Relaxed structures: LiInRuH6

In LiInRuH6, every In atom was replaced by Ag or Tl. Each began in the structure of LiInRuH6, and the atoms and the lattice relaxed within its symmetry.

LiAgRuH6 (P-6m2), unstable to distortion according to a learned potential, relaxed in PBEsol (GPAW):
{"group": "P-6m2", "cell": {"a": 4.633, "c": 4.844}, "sites": [["Ag", "1f", "2/3", "1/3", 0.5], ["H", "6n", 0.1826, 0.3653, 0.2747], ["Li", "1a", 0, 0, 0], ["Ru", "1d", "1/3", "2/3", 0.5]]}

LiTlRuH6 (P312), unstable to distortion according to a learned potential, relaxed in PBEsol (GPAW):
{"group": "P312", "cell": {"a": 4.754, "c": 4.741}, "sites": [["H", "6l", 0.1383, 0.3791, 0.2624], ["Li", "1a", 0, 0, 0], ["Ru", "1d", "1/3", "2/3", 0.5], ["Tl", "1f", "2/3", "1/3", 0.5]]}

LiAgRuH6 (P-6m2), held on the lattice of LiInRuH6, relaxed in r2SCAN (our DFT code):
{"group": "P-6m2", "cell": {"a": 4.651, "c": 4.749}, "sites": [["Ag", "1f", "2/3", "1/3", 0.5], ["H", "6n", 0.183, 0.366, 0.2724], ["Li", "1a", 0, 0, 0], ["Ru", "1d", "1/3", "2/3", 0.5]]}

LiAgRuH6 (P-6m2), held on the lattice of LiInRuH6, relaxed in PBEsol (GPAW):
{"group": "P-6m2", "cell": {"a": 4.631, "c": 4.699}, "sites": [["Ag", "1f", "2/3", "1/3", 0.5], ["H", "6n", 0.1839, 0.3678, 0.2665], ["Li", "1a", 0, 0, 0], ["Ru", "1d", "1/3", "2/3", 0.5]]}
